Relaxed structures: Mo3CrCN3

Hydrostatic pressure was applied to Mo3CrCN3. The atoms and the lattice relaxed at each pressure.

Mo3CrCN3 (Pm), relaxed in PBEsol (Quantum ESPRESSO):
{"group": "Pm", "cell": {"a": 5.507, "b": 2.821, "c": 5.58, "beta": 119.19}, "sites": [["C", "1a", 0.9135, 0, 0.8412], ["Cr", "1b", 0.751, 0.5, 0.9967], ["Mo", "1a", 0.5033, 0, 0.5067], ["Mo", "1a", 0.9967, 0, 0.497], ["Mo", "1b", 0.2492, 0.5, 0.998], ["N", "1a", 0.4199, 0, 0.835], ["N", "1b", 0.1651, 0.5, 0.3322], ["N", "1b", 0.668, 0.5, 0.3265]]}

Mo3CrCN3 (Pm), relaxed in PBE (VASP):
{"group": "Pm", "cell": {"a": 5.561, "b": 2.851, "c": 5.635, "beta": 119.11}, "sites": [["C", "1a", 0.9138, 0, 0.841], ["Cr", "1b", 0.7512, 0.5, 0.9957], ["Mo", "1a", 0.504, 0, 0.5076], ["Mo", "1a", 0.9966, 0, 0.4973], ["Mo", "1b", 0.2485, 0.5, 0.9976], ["N", "1a", 0.4179, 0, 0.8342], ["N", "1b", 0.1666, 0.5, 0.3334], ["N", "1b", 0.6681, 0.5, 0.3264]]}

Mo3CrCN3 (Pm), relaxed in SCAN (VASP):
{"group": "Pm", "cell": {"a": 5.541, "b": 2.837, "c": 5.605, "beta": 119.08}, "sites": [["C", "1a", 0.9134, 0, 0.8417], ["Cr", "1b", 0.7507, 0.5, 0.9947], ["Mo", "1a", 0.5044, 0, 0.5078], ["Mo", "1a", 0.9967, 0, 0.4976], ["Mo", "1b", 0.248, 0.5, 0.997], ["N", "1a", 0.4174, 0, 0.8342], ["N", "1b", 0.1682, 0.5, 0.3347], ["N", "1b", 0.668, 0.5, 0.3257]]}

Mo3CrCN3 (Pm), at 1.5 GPa, relaxed in PBEsol (Quantum ESPRESSO):
{"group": "Pm", "cell": {"a": 5.501, "b": 2.817, "c": 5.573, "beta": 119.21}, "sites": [["C", "1a", 0.9134, 0, 0.8412], ["Cr", "1b", 0.751, 0.5, 0.9968], ["Mo", "1a", 0.5033, 0, 0.5066], ["Mo", "1a", 0.9967, 0, 0.497], ["Mo", "1b", 0.2492, 0.5, 0.998], ["N", "1a", 0.4202, 0, 0.8352], ["N", "1b", 0.165, 0.5, 0.3321], ["N", "1b", 0.6679, 0.5, 0.3265]]}

Mo3CrCN3 (Pm), at 1.5 GPa, relaxed in PBE (VASP):
{"group": "Pm", "cell": {"a": 5.555, "b": 2.847, "c": 5.628, "beta": 119.13}, "sites": [["C", "1a", 0.9137, 0, 0.841], ["Cr", "1b", 0.7512, 0.5, 0.9958], ["Mo", "1a", 0.504, 0, 0.5076], ["Mo", "1a", 0.9966, 0, 0.4973], ["Mo", "1b", 0.2485, 0.5, 0.9976], ["N", "1a", 0.4182, 0, 0.8344], ["N", "1b", 0.1664, 0.5, 0.3332], ["N", "1b", 0.668, 0.5, 0.3264]]}

Mo3CrCN3 (Pm), at 1.5 GPa, relaxed in SCAN (VASP):
{"group": "Pm", "cell": {"a": 5.535, "b": 2.832, "c": 5.597, "beta": 119.09}, "sites": [["C", "1a", 0.9133, 0, 0.8417], ["Cr", "1b", 0.7506, 0.5, 0.9947], ["Mo", "1a", 0.5044, 0, 0.5078], ["Mo", "1a", 0.9968, 0, 0.4976], ["Mo", "1b", 0.248, 0.5, 0.997], ["N", "1a", 0.4176, 0, 0.8344], ["N", "1b", 0.168, 0.5, 0.3345], ["N", "1b", 0.6679, 0.5, 0.3256]]}

Mo3CrCN3 (Pm), at 3 GPa, relaxed in PBEsol (Quantum ESPRESSO):
{"group": "Pm", "cell": {"a": 5.495, "b": 2.813, "c": 5.566, "beta": 119.22}, "sites": [["C", "1a", 0.9134, 0, 0.8413], ["Cr", "1b", 0.7509, 0.5, 0.9968], ["Mo", "1a", 0.5032, 0, 0.5066], ["Mo", "1a", 0.9967, 0, 0.497], ["Mo", "1b", 0.2492, 0.5, 0.998], ["N", "1a", 0.4205, 0, 0.8353], ["N", "1b", 0.1648, 0.5, 0.3319], ["N", "1b", 0.6679, 0.5, 0.3264]]}

Mo3CrCN3 (Pm), at 3 GPa, relaxed in PBE (VASP):
{"group": "Pm", "cell": {"a": 5.548, "b": 2.842, "c": 5.62, "beta": 119.15}, "sites": [["C", "1a", 0.9137, 0, 0.841], ["Cr", "1b", 0.7512, 0.5, 0.9959], ["Mo", "1a", 0.5039, 0, 0.5075], ["Mo", "1a", 0.9966, 0, 0.4973], ["Mo", "1b", 0.2486, 0.5, 0.9976], ["N", "1a", 0.4185, 0, 0.8346], ["N", "1b", 0.1662, 0.5, 0.3331], ["N", "1b", 0.668, 0.5, 0.3263]]}

Mo3CrCN3 (Pm), at 3 GPa, relaxed in SCAN (VASP):
{"group": "Pm", "cell": {"a": 5.529, "b": 2.828, "c": 5.59, "beta": 119.11}, "sites": [["C", "1a", 0.9133, 0, 0.8417], ["Cr", "1b", 0.7506, 0.5, 0.9948], ["Mo", "1a", 0.5044, 0, 0.5077], ["Mo", "1a", 0.9967, 0, 0.4976], ["Mo", "1b", 0.2481, 0.5, 0.9971], ["N", "1a", 0.418, 0, 0.8345], ["N", "1b", 0.1677, 0.5, 0.3343], ["N", "1b", 0.6679, 0.5, 0.3256]]}

Mo3CrCN3 (Pm), at 6 GPa, relaxed in PBEsol (Quantum ESPRESSO):
{"group": "Pm", "cell": {"a": 5.484, "b": 2.805, "c": 5.552, "beta": 119.25}, "sites": [["C", "1a", 0.9134, 0, 0.8413], ["Cr", "1b", 0.7509, 0.5, 0.9969], ["Mo", "1a", 0.5032, 0, 0.5065], ["Mo", "1a", 0.9967, 0, 0.4969], ["Mo", "1b", 0.2492, 0.5, 0.998], ["N", "1a", 0.4209, 0, 0.8355], ["N", "1b", 0.1644, 0.5, 0.3317], ["N", "1b", 0.6678, 0.5, 0.3264]]}

Mo3CrCN3 (Pm), at 6 GPa, relaxed in PBE (VASP):
{"group": "Pm", "cell": {"a": 5.536, "b": 2.834, "c": 5.605, "beta": 119.19}, "sites": [["C", "1a", 0.9136, 0, 0.8411], ["Cr", "1b", 0.7512, 0.5, 0.996], ["Mo", "1a", 0.5039, 0, 0.5074], ["Mo", "1a", 0.9966, 0, 0.4972], ["Mo", "1b", 0.2486, 0.5, 0.9976], ["N", "1a", 0.4191, 0, 0.8348], ["N", "1b", 0.1658, 0.5, 0.3328], ["N", "1b", 0.6679, 0.5, 0.3263]]}

Mo3CrCN3 (Pm), at 6 GPa, relaxed in SCAN (VASP):
{"group": "Pm", "cell": {"a": 5.518, "b": 2.819, "c": 5.577, "beta": 119.15}, "sites": [["C", "1a", 0.9133, 0, 0.8418], ["Cr", "1b", 0.7506, 0.5, 0.995], ["Mo", "1a", 0.5043, 0, 0.5076], ["Mo", "1a", 0.9968, 0, 0.4976], ["Mo", "1b", 0.2482, 0.5, 0.9972], ["N", "1a", 0.4185, 0, 0.8347], ["N", "1b", 0.1672, 0.5, 0.334], ["N", "1b", 0.6677, 0.5, 0.3255]]}
